Relaxed structures: Cd2Zn3Te5

In Cd2Zn3Te5, one Cd atom in 6 (site 2 of 2) was replaced by Al, Cu or Ga. All runs used one cell of 30 atoms, in which the atoms and the lattice relaxed.

Cd2Zn3Te5 (Cm), relaxed in r2SCAN:
{"group": "Cm", "cell": {"a": 14.765, "b": 4.43, "c": 10.897, "beta": 119.36}, "sites": [["Cd", "2a", 0.2982, 0.5, 0.6911], ["Cd", "2a", 0.4049, 0, 0.1115], ["Te", "2a", 0.0087, 0, 0.7559], ["Te", "2a", 0.1088, 0.5, 0.1488], ["Te", "2a", 0.1857, 0, 0.5276], ["Te", "2a", 0.2943, 0.5, 0.9474], ["Te", "2a", 0.4001, 0, 0.3679], ["Zn", "2a", 0.1012, 0.5, 0.9002], ["Zn", "2a", 0.1998, 0, 0.2941], ["Zn", "2a", 0.4984, 0.5, 0.5056]]}

Cd2Zn3Te5 (Cm), relaxed in PBEsol:
{"group": "Cm", "cell": {"a": 14.628, "b": 4.392, "c": 10.798, "beta": 119.37}, "sites": [["Cd", "2a", 0.2983, 0.5, 0.6914], ["Cd", "2a", 0.4047, 0, 0.1112], ["Te", "2a", 0.0085, 0, 0.7557], ["Te", "2a", 0.1086, 0.5, 0.149], ["Te", "2a", 0.1862, 0, 0.5281], ["Te", "2a", 0.2943, 0.5, 0.9475], ["Te", "2a", 0.4003, 0, 0.3676], ["Zn", "2a", 0.1008, 0.5, 0.9001], ["Zn", "2a", 0.1998, 0, 0.294], ["Zn", "2a", 0.4985, 0.5, 0.5054]]}

Cd2Zn3Te5 (Cm), relaxed in r2SCAN+D3(BJ):
{"group": "Cm", "cell": {"a": 14.676, "b": 4.401, "c": 10.831, "beta": 119.36}, "sites": [["Cd", "2a", 0.2982, 0.5, 0.691], ["Cd", "2a", 0.4052, 0, 0.112], ["Te", "2a", 0.0088, 0, 0.756], ["Te", "2a", 0.1088, 0.5, 0.1486], ["Te", "2a", 0.1855, 0, 0.5272], ["Te", "2a", 0.2944, 0.5, 0.9474], ["Te", "2a", 0.4, 0, 0.3682], ["Zn", "2a", 0.1012, 0.5, 0.9], ["Zn", "2a", 0.1996, 0, 0.2938], ["Zn", "2a", 0.4983, 0.5, 0.5057]]}

Al substituting for Cd (site 2 of 2) in Cd2Zn3Te5 (Cm), 1 in 6, relaxed in r2SCAN:
30
Lattice="-7.3967 -6.6309 0.0025 -7.3967 6.6309 0.0025 5.3827 0 -9.5042" pbc="T T T"
Cd -4.012 -4.399 -8.485
Cd -4.012 4.399 -8.485
Cd -3.984 0 -8.435
Te -1.216 -4.408 -8.051
Te -1.16 0 -8.102
Te -1.216 4.408 -8.051
Zn -0.592 -2.188 -6.694
Zn -8.046 0 -6.68
Zn -0.592 2.188 -6.694
Te -5.423 -4.41 -6.023
Te -5.465 0 -6.016
Te -5.423 4.41 -6.023
Zn -4.755 -2.186 -4.686
Zn 2.62 0 -4.712
Zn -4.755 2.186 -4.686
Te -9.523 0 -4.465
Te -2.059 -2.11 -4.419
Te -2.059 2.11 -4.419
Cd -8.727 -2.207 -2.9
Al -1.345 0 -2.948
Cd -8.727 2.207 -2.9
Te 1.29 0 -2.355
Te -5.962 -2.214 -2.325
Te -5.962 2.214 -2.325
Zn -5.353 0 -0.983
Zn -5.42 -4.414 -0.924
Zn -5.42 4.414 -0.924
Te -2.693 0 -0.639
Te -10.208 -2.183 -0.509
Te -10.208 2.183 -0.509

Al substituting for Cd (site 2 of 2) in Cd2Zn3Te5 (Cm), 1 in 6, relaxed in PBEsol:
30
Lattice="-7.3332 -6.5687 0.0026 -7.3332 6.5687 0.0026 5.3366 0 -9.4185" pbc="T T T"
Cd -3.975 -4.356 -8.409
Cd -3.951 0 -8.362
Cd -3.975 4.356 -8.409
Te -1.209 -4.366 -7.976
Te -1.158 0 -8.03
Te -1.209 4.366 -7.976
Zn -0.587 -2.166 -6.632
Zn -7.978 0 -6.618
Zn -0.587 2.166 -6.632
Te -5.373 -4.368 -5.972
Te -5.417 0 -5.97
Te -5.373 4.368 -5.972
Zn 2.6 0 -4.669
Zn -4.711 -2.165 -4.647
Zn -4.711 2.165 -4.647
Te -2.043 -2.103 -4.385
Te -9.438 0 -4.419
Te -2.043 2.103 -4.385
Cd -8.65 -2.187 -2.871
Al -1.332 0 -2.916
Cd -8.65 2.187 -2.871
Te -5.912 -2.195 -2.307
Te 1.293 0 -2.33
Te -5.912 2.195 -2.307
Zn -5.312 0 -0.975
Zn -5.375 -4.373 -0.914
Zn -5.375 4.373 -0.914
Te -2.678 0 -0.617
Te -10.119 -2.163 -0.504
Te -10.119 2.163 -0.504

Al substituting for Cd (site 2 of 2) in Cd2Zn3Te5 (Cm), 1 in 6, relaxed in r2SCAN+D3(BJ):
30
Lattice="-7.3531 -6.5823 0.0022 -7.3531 6.5823 0.0022 5.3506 0 -9.4432" pbc="T T T"
Cd -3.988 -4.366 -8.428
Cd -3.956 0 -8.375
Cd -3.988 4.366 -8.428
Te -1.15 0 -8.054
Te -1.209 -4.375 -7.999
Te -1.209 4.375 -7.999
Zn -0.588 -2.172 -6.651
Zn -0.588 2.172 -6.651
Zn -8 0 -6.639
Te -5.392 -4.377 -5.982
Te -5.437 0 -5.977
Te -5.392 4.377 -5.982
Zn -4.725 -2.17 -4.655
Zn 2.601 0 -4.678
Zn -4.725 2.17 -4.655
Te -2.048 -2.097 -4.396
Te -9.47 0 -4.439
Te -2.048 2.097 -4.396
Cd -8.674 -2.191 -2.882
Al -1.338 0 -2.932
Cd -8.674 2.191 -2.882
Te -5.927 -2.199 -2.31
Te 1.28 0 -2.34
Te -5.927 2.199 -2.31
Zn -5.318 0 -0.979
Zn -5.39 -4.385 -0.918
Zn -5.39 4.385 -0.918
Te -2.675 0 -0.636
Te -10.149 -2.165 -0.506
Te -10.149 2.165 -0.506

Cu substituting for Cd (site 2 of 2) in Cd2Zn3Te5 (Cm), 1 in 6, relaxed in r2SCAN:
30
Lattice="-7.338 -6.5714 -0.0215 -7.338 6.5714 -0.0215 5.309 0 -9.4197" pbc="T T T"
Cd -4.042 -4.433 -8.452
Cd -4.042 4.433 -8.452
Cd -3.971 0 -8.388
Te -1.246 -4.366 -8.015
Te -1.169 0 -8.039
Te -1.246 4.366 -8.015
Zn -8.018 0 -6.675
Zn -0.659 -2.183 -6.597
Zn -0.659 2.183 -6.597
Te -5.419 -4.378 -5.986
Te -5.45 0 -5.984
Te -5.419 4.378 -5.986
Zn -4.667 -2.179 -4.673
Zn -4.667 2.179 -4.673
Zn 2.557 0 -4.601
Te -9.466 0 -4.456
Te -2.048 -2.023 -4.358
Te -2.048 2.023 -4.358
Cd -8.666 -2.242 -2.947
Cu -1.32 0 -2.928
Cd -8.666 2.242 -2.947
Te -5.916 -2.199 -2.328
Te 1.207 0 -2.329
Te -5.916 2.199 -2.328
Zn -5.369 -4.431 -0.981
Zn -5.248 0 -0.98
Zn -5.369 4.431 -0.981
Te -2.642 0 -0.709
Te -10.112 -2.178 -0.535
Te -10.112 2.178 -0.535

Cu substituting for Cd (site 2 of 2) in Cd2Zn3Te5 (Cm), 1 in 6, relaxed in PBEsol:
30
Lattice="-7.2668 -6.5165 -0.0254 -7.2668 6.5165 -0.0254 5.2523 0 -9.3293" pbc="T T T"
Cd -4.008 -4.397 -8.379
Cd -4.008 4.397 -8.379
Cd -3.938 0 -8.315
Te -1.165 0 -7.961
Te -1.242 -4.328 -7.941
Te -1.242 4.328 -7.941
Zn -7.942 0 -6.621
Zn -0.66 -2.168 -6.534
Zn -0.66 2.168 -6.534
Te -5.368 -4.343 -5.936
Te -5.397 0 -5.931
Te -5.368 4.343 -5.936
Zn -4.619 -2.165 -4.636
Zn 2.531 0 -4.557
Zn -4.619 2.165 -4.636
Te -9.374 0 -4.417
Te -2.025 -2 -4.306
Te -2.025 2 -4.306
Cd -8.585 -2.222 -2.928
Cu -1.306 0 -2.896
Cd -8.585 2.222 -2.928
Te -5.861 -2.181 -2.312
Te 1.184 0 -2.306
Te -5.861 2.181 -2.312
Zn -5.321 -4.395 -0.977
Zn -5.202 0 -0.974
Zn -5.321 4.395 -0.977
Te -2.613 0 -0.707
Te -10.012 -2.16 -0.534
Te -10.012 2.16 -0.534

Cu substituting for Cd (site 2 of 2) in Cd2Zn3Te5 (Cm), 1 in 6, relaxed in r2SCAN+D3(BJ):
30
Lattice="-7.294 -6.5257 -0.0218 -7.294 6.5257 -0.0218 5.2766 0 -9.3628" pbc="T T T"
Cd -4.019 -4.403 -8.398
Cd -4.019 4.403 -8.398
Cd -3.943 0 -8.33
Te -1.239 -4.334 -7.969
Te -1.158 0 -7.992
Te -1.239 4.334 -7.969
Zn -0.655 -2.169 -6.559
Zn -7.971 0 -6.639
Zn -0.655 2.169 -6.559
Te -5.388 -4.348 -5.948
Te -5.422 0 -5.946
Te -5.388 4.348 -5.948
Zn -4.64 -2.165 -4.644
Zn 2.541 0 -4.571
Zn -4.64 2.165 -4.644
Te -9.411 0 -4.433
Te -2.037 -2.008 -4.334
Te -2.037 2.008 -4.334
Cd -8.613 -2.226 -2.93
Cu -1.31 0 -2.912
Cd -8.613 2.226 -2.93
Te -5.88 -2.184 -2.314
Te 1.197 0 -2.315
Te -5.88 2.184 -2.314
Zn -5.337 -4.402 -0.976
Zn -5.216 0 -0.976
Zn -5.337 4.402 -0.976
Te -2.625 0 -0.709
Te -10.051 -2.161 -0.532
Te -10.051 2.161 -0.532

Ga substituting for Cd (site 2 of 2) in Cd2Zn3Te5 (Cm), 1 in 6, spin-polarized, relaxed in r2SCAN:
30
Lattice="-7.4041 -6.6302 -0.0208 -7.4041 6.6302 -0.0208 5.3581 0 -9.4799" pbc="T T T"
Cd -4.047 -4.437 -8.456
Cd -4.044 0 -8.45
Cd -4.047 4.437 -8.456
Te -1.236 -4.419 -8.075
Te -1.232 0 -8.092
Te -1.236 4.419 -8.075
Zn -0.664 -2.202 -6.698
Zn -8.065 0 -6.718
Zn -0.664 2.202 -6.698
Te -5.499 -4.43 -6.022
Te -5.5 0 -6.023
Te -5.499 4.43 -6.022
Zn -4.795 -2.213 -4.714
Zn 2.635 0 -4.679
Zn -4.795 2.213 -4.714
Te -2.139 -2.17 -4.481
Te -9.522 0 -4.503
Te -2.139 2.17 -4.481
Cd -8.744 -2.23 -2.958
Cd -8.744 2.23 -2.958
Ga -1.311 0 -2.946
Te -5.977 -2.218 -2.337
Te -13.341 0 -2.339
Te -5.977 2.218 -2.337
Zn -5.377 0 -0.977
Zn -5.358 -4.415 -0.948
Zn -5.358 4.415 -0.948
Te -2.762 0 -0.563
Te -10.165 -2.218 -0.522
Te -10.165 2.218 -0.522

Ga substituting for Cd (site 2 of 2) in Cd2Zn3Te5 (Cm), 1 in 6, spin-polarized, relaxed in PBEsol:
30
Lattice="-7.3328 -6.5744 -0.0158 -7.3328 6.5744 -0.0158 5.3126 0 -9.4038" pbc="T T T"
Cd -4.003 -4.393 -8.383
Cd -4.003 0 -8.38
Cd -4.003 4.393 -8.383
Te -1.222 -4.383 -8.006
Te -1.221 0 -8.021
Te -1.222 4.383 -8.006
Zn -7.982 0 -6.654
Zn -0.649 -2.184 -6.645
Zn -0.649 2.184 -6.645
Te -5.435 -4.39 -5.971
Te -5.436 0 -5.971
Te -5.435 4.39 -5.971
Zn -4.738 -2.192 -4.67
Zn -4.738 2.192 -4.67
Zn 2.612 0 -4.645
Te -9.426 0 -4.454
Te -2.103 -2.157 -4.438
Te -2.103 2.157 -4.438
Cd -8.655 -2.207 -2.922
Ga -1.307 0 -2.914
Cd -8.655 2.207 -2.922
Te -5.917 -2.197 -2.315
Te -13.237 0 -2.321
Te -5.917 2.197 -2.315
Zn -5.328 0 -0.962
Zn -5.318 -4.379 -0.94
Zn -5.318 4.379 -0.94
Te -10.071 -2.197 -0.515
Te -2.732 0 -0.547
Te -10.071 2.197 -0.515

Ga substituting for Cd (site 2 of 2) in Cd2Zn3Te5 (Cm), 1 in 6, spin-polarized, relaxed in r2SCAN+D3(BJ):
30
Lattice="-7.3572 -6.5865 -0.0215 -7.3572 6.5865 -0.0215 5.3231 0 -9.4237" pbc="T T T"
Cd -4.021 -4.408 -8.401
Cd -4.018 0 -8.397
Cd -4.021 4.408 -8.401
Te -1.228 -4.39 -8.029
Te -1.223 0 -8.049
Te -1.228 4.39 -8.029
Zn -0.661 -2.187 -6.663
Zn -8.015 0 -6.681
Zn -0.661 2.187 -6.663
Te -5.468 -4.4 -5.984
Te -5.468 0 -5.986
Te -5.468 4.4 -5.984
Zn -4.765 -2.198 -4.686
Zn -4.765 2.198 -4.686
Zn 2.616 0 -4.649
Te -2.126 -2.155 -4.458
Te -9.465 0 -4.479
Te -2.126 2.155 -4.458
Cd -8.687 -2.216 -2.941
Ga -1.304 0 -2.931
Cd -8.687 2.216 -2.941
Te -5.939 -2.203 -2.323
Te -13.264 0 -2.326
Te -5.939 2.203 -2.323
Zn -5.341 0 -0.975
Zn -5.326 -4.386 -0.945
Zn -5.326 4.386 -0.945
Te -2.74 0 -0.561
Te -10.101 -2.203 -0.52
Te -10.101 2.203 -0.52
